Trigonal Mn3Ni4AgO12 from first principles

The starting structure is that of NaV4Mn3O12 (R-3), with V replaced by Ni, and Na replaced by Ag.

VASP relaxed the atoms and the lattice in PBE+U, with PBE PAW potentials (O, Mn_pv, Ni_pv, Ag), a 520 eV cutoff, Gaussian smearing of 0.05 eV, U = 3.9 eV on Mn d, U = 6.2 eV on Ni d and 5×5×5 k-points along the computed cell's own vectors. r2SCAN was run once at that geometry, with no U, from the same starting spins. The spins are collinear and spin–orbit coupling is left out, so no moment has an orbital part. An atom's moment is the part within a sphere round it, so the atoms' moments needn't add up to the cell's. In a test, such moments on V to Ni lay typically 0.2 to 0.4 μB from measured ordered moments. In a test, a search of spin orders like the one below ended with antiparallel spins for three in four known antiferromagnets, and with parallel ones for seven in eight ferromagnets.

Computing times, on virtual CPUs of a shared Intel Xeon server
Method | k-points | Work | Runs | Total CPU time
PBE+U (VASP) | 5×5×5 | 1 cell of 20 atoms, relaxed | 10 | 12 h
r2SCAN (VASP) | 5×5×5 | 1 cell of 20 atoms, fixed geometry | 1 | 62 min
A total includes any relaxation, mostly from another method's geometry, and further runs for band edges, spin states, other properties or references, whose cells and meshes can differ.

In a metal, r2SCAN tends to overstate moments. The PBE+U formation energy is against the pure elements, each relaxed by the same method but with no U on Mn or Ni. It includes the fitted corrections of Wang et al. (2021) that the Materials Project uses: −0.687 eV for each O, −1.668 eV for each Mn and −2.541 eV for each Ni. In a test on known compounds, such values lay typically 0.05 eV per atom from measured enthalpies, and over 0.18 in one case of ten. It doesn't show whether the crystal is stable against other compounds.

Property | Method and value
Net spin moment of the 20-atom cell | PBE+U gives 14.00 μB, r2SCAN gives 14.00 μB
Formation energy | PBE+U gives −1.245 eV/atom
Volume | PBE+U gives 9.92 Å³ per atom

In PBE+U the state given has antiparallel spins that don't cancel, and no gap or one of under 0.1 eV. Its spins started with sizes of 5 μB on Mn and 3 μB on Ni. The crystal was first relaxed from a start with parallel spins, and two other patterns of signs were then tried at that geometry. The first state is the one given. The nearest other had antiparallel spins that don't cancel, with a net moment of 0.55 μB for this cell, and lay 73 meV per atom of Mn or Ni above it. An order that wasn't tried may lie lower. The relaxation kept the symmetry of the atoms and their starting spins. Any distortions of under 0.02 Å were then averaged out.

The crystal is trigonal, R-3 (No. 148, hexagonal axes), with a = 10.682 Å, c = 6.020 Å. These and the sites are of the conventional cell, and the computed one has 20 atoms.

Element | Site | Position | Spin moment in PBE+U (μB) | Spin moment in r2SCAN (μB)
O | 18f | 0.2137, 0.0323, 0.3977 | −0.19 | −0.05
O | 18f | 0.1866, 0.2207, 0.1111 | −0.22 | −0.05
Mn | 9e | 0, 1/2, 0 | 3.50 | 3.23
Ni | 3b | 0, 0, 1/2 | 1.80 | 1.64
Ni | 9d | 0, 1/2, 1/2 | 1.53 | 1.10
Ag | 3a | 0, 0, 0 | −0.42 | −0.28